Relaxed structures: Ga3AlO6

One point defect at a time was put into Ga3AlO6: Ga vacancy (site 1 of 3); Al-on-Ga antisite (site 1 of 3). The perfect cell has 30 atoms. Its lattice was held, and the atoms relaxed.

A neutral Ga vacancy (site 1 of 3) in Ga3AlO6 (Cm), 30-atom cell, spin-polarized, relaxed in PBE (VASP):
29
Lattice="3.0397 -5.8385 0.0001 1.5199 4.3508 5.9721 -4.5596 -1.4878 5.9722" pbc="T T T"
Ga -0.011 -1.472 1.049
Ga 1.557 -4.438 1.868
O 0.009 -3.039 2.097
O 2.861 -2.991 2.149
O -0.213 -0.032 2.197
O 1.493 -4.21 3.935
Al 0.013 -2.893 4.047
Al 3.05 -2.9 4.014
O 1.534 1.713 4.042
O -1.498 -1.705 4.062
O 1.506 -1.711 4.079
Ga -1.53 -0.013 4.84
Ga 1.52 0.004 4.787
O -0.012 -5.858 5.911
O -0.003 -3.118 5.944
O -3.038 -2.839 5.948
O -0.004 0.001 5.89
O 3.047 0.053 5.887
O 0.008 2.869 5.911
Ga -1.515 -2.993 7.047
Ga 1.534 -2.943 7.018
Ga -0.037 -0.059 7.838
O 1.513 -1.316 7.915
O -1.301 -1.506 8.141
O -1.341 1.406 8.108
O -0.012 -3.159 9.939
O 0.01 0.161 9.907
Al -1.541 1.455 9.963
Ga 0.002 -1.501 10.789

A neutral Al-on-Ga antisite (site 1 of 3) in Ga3AlO6 (Cm), 30-atom cell, relaxed in PBE (VASP):
30
Lattice="3.0397 -5.8385 0.0001 1.5199 4.3508 5.9721 -4.5596 -1.4878 5.9722" pbc="T T T"
Ga 0.01 -1.451 1.062
Ga 1.53 -4.472 1.903
O 0.065 0.185 1.952
O -0.002 -3.028 2.126
O 1.521 -4.229 3.922
O 1.519 1.601 3.867
O -1.532 -1.695 4.035
O 1.527 -1.706 4.031
Al -0.003 -2.853 4.07
Al 3.048 -2.86 4.072
Ga 1.521 -0.032 4.84
Ga -1.535 -0.038 4.885
O 0.006 0.026 5.921
O 3.032 0.025 5.927
O 0.003 -5.798 5.989
O -3.039 -3.019 5.952
O -0.008 -2.98 5.955
O 0.006 2.836 5.964
Ga 1.516 -2.973 7.021
Ga -1.526 -2.948 7.034
O -1.586 -1.311 7.925
Al -3.039 -0.082 7.882
Ga -0.011 -0.129 7.871
O 1.52 -1.36 7.956
O -1.465 -4.535 8.087
O -1.573 1.29 8.084
O 0 0.121 9.89
O 0.006 -3.184 10.032
Al -1.525 1.487 10.041
Ga 0.014 -1.52 10.866
